Relaxed structures: Nb4TiN5

Films of Nb4TiN5 with (110) faces were cut to different thicknesses. Each has the bulk's composition, and bare surfaces. Indices refer to the conventional cell of the ordered crystal (I4/mmm). On the cubic axes of the simpler crystal in which Ti and Nb aren't told apart, (110) is of the type {100}. The in-plane lattice was held at the bulk's, and all atoms relaxed.

The (110) surface of Nb4TiN5 (I4/mmm), 4.4 Å film, relaxed in PBE:
20
Lattice="4.3772 0 0 -2.1886 11.0524 0 0 0 15.1886" pbc="T T F"
N 0 2.132 6.373
N 2.189 4.464 6.389
N 0 6.589 6.389
N 2.189 8.921 6.373
N 2.189 0 6.542
Ti 0 0 6.625
Nb 2.189 2.232 6.638
Nb 0 4.354 6.633
Nb 2.189 6.699 6.633
Nb 0 8.821 6.638
N 0 0 8.647
Ti 2.189 0 8.563
Nb 0 2.232 8.55
Nb 2.189 4.354 8.556
Nb 0 6.699 8.556
Nb 2.189 8.821 8.55
N 2.189 2.132 8.816
N 0 4.464 8.8
N 2.189 6.589 8.8
N 0 8.921 8.816

The (110) surface of Nb4TiN5 (I4/mmm), 6.6 Å film, relaxed in PBE:
30
Lattice="4.3772 0 0 -2.1886 11.0524 0 0 0 17.3772" pbc="T T F"
N 0 2.123 6.382
N 2.189 4.456 6.39
N 0 6.596 6.39
N 2.189 8.929 6.382
N 2.189 0 6.488
Nb 0 4.315 6.624
Nb 2.189 6.737 6.624
Ti 0 0 6.661
Nb 2.189 2.236 6.656
Nb 0 8.816 6.656
N 0 0 8.689
Ti 2.189 0 8.689
N 2.189 2.016 8.689
Nb 0 2.239 8.689
Nb 2.189 4.302 8.689
N 0 4.623 8.689
N 2.189 6.429 8.689
Nb 0 6.75 8.689
Nb 2.189 8.814 8.689
N 0 9.036 8.689
Ti 0 0 10.716
Nb 2.189 2.236 10.721
Nb 0 8.816 10.721
Nb 0 4.315 10.753
Nb 2.189 6.737 10.753
N 2.189 0 10.889
N 0 2.123 10.995
N 2.189 4.456 10.987
N 0 6.596 10.987
N 2.189 8.929 10.995

The (110) surface of Nb4TiN5 (I4/mmm), 8.8 Å film, relaxed in PBE:
40
Lattice="4.3772 0 0 -2.1886 11.0524 0 0 0 19.5657" pbc="T T F"
N 0 2.135 6.296
N 2.189 4.451 6.292
N 0 6.601 6.292
N 2.189 8.918 6.296
N 2.189 0 6.533
Ti 0 0 6.649
Nb 2.189 2.214 6.631
Nb 0 4.368 6.598
Nb 2.189 6.685 6.598
Nb 0 8.838 6.631
Nb 0 2.234 8.567
Nb 2.189 4.303 8.571
Nb 0 6.75 8.571
Nb 2.189 8.818 8.567
N 0 0 8.657
Ti 2.189 0 8.716
N 0 4.503 8.706
N 2.189 6.55 8.706
N 2.189 2.105 8.751
N 0 8.947 8.751
Ti 0 0 10.85
N 0 2.105 10.815
N 2.189 8.947 10.815
N 2.189 0 10.908
N 2.189 4.503 10.86
N 0 6.55 10.86
Nb 2.189 2.234 10.998
Nb 0 4.303 10.995
Nb 2.189 6.75 10.995
Nb 0 8.818 10.998
Ti 2.189 0 12.917
Nb 0 2.214 12.935
Nb 2.189 8.838 12.935
N 0 0 13.033
Nb 2.189 4.368 12.968
Nb 0 6.685 12.968
N 2.189 2.135 13.27
N 0 4.451 13.273
N 2.189 6.601 13.273
N 0 8.918 13.27
